Sc9Al3N2 (P-3m1)

The starting structure is a calculated one from the Alexandria database (agm005612261).

Method
VASP relaxed the cell in r2SCAN, with PBE PAW potentials (N, Al, Sc_sv), a 520 eV cutoff, Gaussian smearing of 0.1 eV. That geometry also served for the hybrid HSE06 (VASP). A copy was also relaxed with PBEsol (VASP).

Computing times, on virtual CPUs of a shared Intel Xeon server
Method | k-points | One run
r2SCAN (VASP) | 6×6×4 | 5 min on 4 CPUs
PBEsol (VASP) | 6×6×4 | 3.1 min on 2 CPUs
mBEEF (VASP) | 6×6×4 | 7.5 min on 2 CPUs
SCAN (VASP) | 6×6×4 | 11 min on 2 CPUs
HSE06 (VASP) | 6×6×4 | 37 min on 16 CPUs
One run is the wall time to compute the 14-atom cell from scratch, at fixed geometry with those k-points, plus any analysis of its bands, orbitals and charges, which differs between methods. HSE06 (VASP) takes its exact exchange from every second k-point along each axis.

HSE06 tends to make a metal's bands too wide and its moments too large, so a GGA is often nearer to measurement. The density of states is a broadened average over interpolated bands, and can be 20% or more from the value at the Fermi level itself.

Structure
The crystal is trigonal (P-3m1). Its primitive cell in POSCAR format:
Sc9Al3N2
1.0
-3.1295 5.4204 0
-3.1295 -5.4204 0
0 0 7.6836
N Al Sc
2 3 9
Direct
0.3333 0.6667 0.1643
0.6667 0.3333 0.8357
0 0 0
0.3333 0.6667 0.6643
0.6667 0.3333 0.3357
0.5 0 0
0 0.5 0
0.5 0.5 0
0.1692 0.8308 0.3296
0.8308 0.1692 0.6704
0.1692 0.3385 0.3296
0.8308 0.6615 0.6704
0.6615 0.8308 0.3296
0.3385 0.1692 0.6704

Properties
Formation energy (eV/atom): r2SCAN gives −0.924, PBEsol gives −0.889
Volume per atom (Å³): r2SCAN gives 18.62, PBEsol gives 18.09
Density of states within 0.4 eV of E_F (states/eV per atom): r2SCAN gives 0.77, HSE06 gives 0.64, PBEsol gives 0.76

It has no band gap in r2SCAN, and the states at the Fermi level are mainly Sc d. It has none in HSE06 either. r2SCAN in the program GPAW has no result, as it didn't converge within the allowed steps.

Stability
At 0 K, the machine-learned potential MACE-MPA-0 finds no imaginary vibration in a supercell of 56 atoms.